Computed properties of Na6H2ClF3 (Cm)

This crystal was built from Na3HF2 (P-3m1) by replacing 25% of the F by Cl in an ordered pattern.

Method
Structure relaxed by HSE06 in a DFT program. Relaxed separately: r2SCAN and the machine-learned potential SevenNet-l3i5.

Computing times, on virtual CPUs of a shared AMD EPYC server
Method | k-points | One run
HSE06 | 8×8×8 | 81 s on 12 CPUs
r2SCAN | 8×8×8 | 2.8 min on 1 CPU
r2SCAN+D3(BJ) | 8×8×8 | 3.2 min on 2 CPUs
HSEsol | 5×5×5 | 2.3 min on 2 CPUs
SevenNet-l3i5 | n/a | under 1 s on 1 CPU
One run is the wall time to compute the 12-atom cell from scratch, at fixed geometry with those k-points, plus any analysis of its bands, orbitals and charges, which differs between methods. Semilocal runs correct the energies, forces and stresses of HSEsol for a coarse k-mesh, and a single run's time leaves them out.

Properties
Property | HSE06 | r2SCAN | SevenNet-l3i5
Band gap (eV) | 4.73 | 4.16 | n/a
Formation energy (eV/atom) | −1.757 | −1.867 | −1.693
Volume per atom (Å³) | 14.69 | 14.37 | 15.02
Bulk modulus (GPa) | n/a | n/a | 29
Harmonic-mean electron mass (m_e) | n/a | 0.530 | n/a
Shear modulus (GPa) | n/a | n/a | 19

In HSE06 the gap is indirect.

Stability
At 0 K, PBEsol in a DFT program finds no imaginary vibration at the zone centre. Its HSE06 energy of mixing from Na3HF2 and Na3HCl2 in the P-3m1 structure is +39 meV/atom.

Structure
The crystal is monoclinic (Cm). Its primitive cell in extended XYZ format, in Å:
12
Lattice="-1.7303 2.9969 0 -5.2266 -3.0176 -0.0148 3.4965 0.0208 8.4476" pbc="T T T"
H -0.026 -0.015 4.135
H -3.439 0.012 4.12
Cl 0.023 2.011 7.055
F -1.724 -0.996 7.068
F -3.508 -2.025 1.466
F -1.695 1.019 1.452
Na -5.109 -2.949 0.07
Na -3.608 -0.085 0.223
Na -0.052 1.968 2.826
Na -1.671 -0.965 2.692
Na -3.337 -1.927 5.42
Na -1.86 0.924 5.614